Crystal record: InGaNSb (Pmm2)

This crystal was derived from InGaPSb (Pmm2; itself made from InGaSb2 by substitution) by replacing P by N.

Method
The geometry is from PBE (VASP, 520 eV cutoff) under symmetry constraints. Single-point runs followed with LAK (VASP). Values from the machine-learned potential MACE-MPA-0 follow a separate relaxation.

Computing times, on virtual CPUs of a shared server
Method | k-points | One run
PBE (VASP) | 9×9×6 | 1.7 min on 1 CPU
LAK (VASP) | 9×9×6 | 7.9 min on 1 CPU
HSE06 (VASP) | 5×5×3 | 6.8 min on 4 CPUs
MACE-MPA-0 | n/a | under 1 s on 1 CPU
One run is the wall time to compute the 4-atom cell from scratch, at fixed geometry with those k-points, plus any analysis of its bands, orbitals and charges, which differs between methods.

The cell's proportions changed by 27% as it relaxed. A machine-learned potential finds that this structure, once disturbed, distorts and gains at least 30 meV per atom. The density of states is a broadened average over interpolated bands, and can be 20% or more from the value at the Fermi level itself. PBE: This metal's shear constants change too much with the k-mesh or smearing to give. The Fermi velocity is from interpolated bands, which at times puts it 10 to 20% too low.

Structure
The crystal is orthorhombic (Pmm2). Its primitive cell in extended XYZ format, in Å:
4
Lattice="3.3379 0 0 0 4.2741 0 0 0 6.0931" pbc="T T T"
N 1.669 0 4.607
Ga 0 0 5.681
In 1.669 2.137 3.723
Sb 0 2.137 1.222

Properties
Formation energy (eV/atom): PBE gives 0.128, MACE-MPA-0 gives 0.026
Volume per atom (Å³): PBE gives 21.73, MACE-MPA-0 gives 21.50
Bulk modulus (GPa): PBE gives 66, MACE-MPA-0 gives 57
Density of states at E_F (states/eV per atom): PBE gives 0.31, LAK gives 0.28
Highest phonon at Γ (cm⁻¹): PBE gives 506, MACE-MPA-0 gives 441
Mean Fermi velocity (10⁵ m/s): PBE gives 7.1, LAK gives 7.8

It has no band gap in PBE.

Stability
At 0 K, PBE finds no imaginary vibration at the zone centre, though local-orbital rev-vdW-DF2 in the program CP2K finds it unstable against strain. In PBE it is unstable against its elements.